Trigonal In5B2P4As3 from first principles

In5B2P4As3 was built from In5Ga2P4As3 (R3m; itself made from InP by substitution) by replacing Ga by B.

The geometry is from PBE (Quantum ESPRESSO, 50 Ry cutoff) under symmetry constraints. Values from the machine-learned potential PET-OMat-S follow a separate relaxation.

Computing times, on virtual CPUs of a shared server
Method | k-points | One run
PBE (Quantum ESPRESSO) | 7×7×7 | 6.9 min on 16 CPUs
PET-OMat-S | n/a | under 1 s on 1 CPU
One run is the wall time to compute the 14-atom cell from scratch, at fixed geometry with those k-points, plus any analysis of its bands, orbitals and charges, which differs between methods.

A machine-learned potential finds that this structure, once disturbed, distorts and gains at least 132 meV per atom. The formation energy's elemental references include orthorhombic P.

Formation energy (eV/atom): PBE gives 0.146, PET-OMat-S gives 0.152
Volume per atom (Å³): PBE gives 23.44, PET-OMat-S gives 23.43
Bulk modulus (GPa): PET-OMat-S gives 60

It has no band gap in PBE.

At 0 K, PET-OMat-S finds it unstable, with imaginary vibration in a supercell of 56 atoms (down to 183i cm⁻¹). In PBE it is unstable against its elements.

data_In5B2P4As3
_symmetry_space_group_name_H-M 'R3m'
_symmetry_Int_Tables_number 160
_cell_length_a 4.021
_cell_length_b 4.021
_cell_length_c 70.301
_cell_angle_alpha 90
_cell_angle_beta 90
_cell_angle_gamma 120
loop_
_atom_site_label
_atom_site_fract_x
_atom_site_fract_y
_atom_site_fract_z
P1 0 0 0.2475
P2 0 0 0.5303
P3 0 0 0.1076
P4 0 0 0.3903
B1 0 0 0.8555
B2 0 0 0.7156
As1 0 0 0.9664
As2 0 0 0.8262
As3 0 0 0.6862
In1 0 0 0.0037
In2 0 0 0.2836
In3 0 0 0.5667
In4 0 0 0.1436
In5 0 0 0.4269

B has 1 As at 2.06 and 3 P at 2.39 Å.